Rb2SrBaBr6 (P21/c)

Rb2SrBaBr6 was derived from Rb2SrPbBr6 (P21/c; itself made from CsSrBr3 by substitution) by replacing Pb by Ba.

GPAW relaxed the cell in PBE, with GPAW's PBE PAW data sets, plane waves to 550 eV, Gaussian smearing of 0.02 eV. That geometry also served for the hybrid r2SCANh (VASP). A copy was also relaxed with the machine-learned potential SevenNet-0.

Computing times, on virtual CPUs of a shared server
Method | k-points | One run
PBE (GPAW) | 2×3×2 | 5.7 min on 8 CPUs
r2SCAN (VASP) | 2×3×2 | not given
r2SCANh (VASP) | 1×2×1 | not given
SevenNet-0 | n/a | 1 s on 1 CPU
One run is the wall time to compute the 20-atom cell from scratch, at fixed geometry with those k-points, plus any analysis of its bands, orbitals and charges, which differs between methods.

The formation energy's elemental references include the Br2 molecule.

The crystal is monoclinic (P21/c). Its primitive cell in POSCAR format:
Rb2SrBaBr6
1.0
11.9162 0 0.101
0 8.2085 0
0.0021 0 8.6694
Br Rb Sr Ba
12 4 2 2
Direct
0.0774 0.3114 0.1939
0.9226 0.6886 0.8061
0.9226 0.8114 0.3061
0.5521 0.7004 0.7952
0.0774 0.1886 0.6939
0.4479 0.2996 0.2048
0.4479 0.2004 0.7048
0.5521 0.7996 0.2952
0.2582 0.6182 0.545
0.7418 0.3818 0.455
0.7418 0.1182 0.955
0.2582 0.8818 0.045
0.2667 0.0254 0.428
0.7333 0.9746 0.572
0.7333 0.5254 0.072
0.2667 0.4746 0.928
0.5 0 0
0.5 0.5 0.5
0 0 0
0 0.5 0.5

Property | PBE | r2SCANh | SevenNet-0
Band gap (eV) | 4.40 | 5.67 | n/a
Formation energy (eV/atom) | −2.112 | n/a | −2.135
Volume per atom (Å³) | 42.40 | n/a | 42.26
Bulk modulus (GPa) | n/a | n/a | 14

In PBE the gap is direct; the valence edge is mainly Br p. Local-orbital LDA in the program SIESTA has no result, as its relaxation didn't settle in 14 steps.

At 0 K, SevenNet-0 finds no imaginary vibration in a supercell of 80 atoms.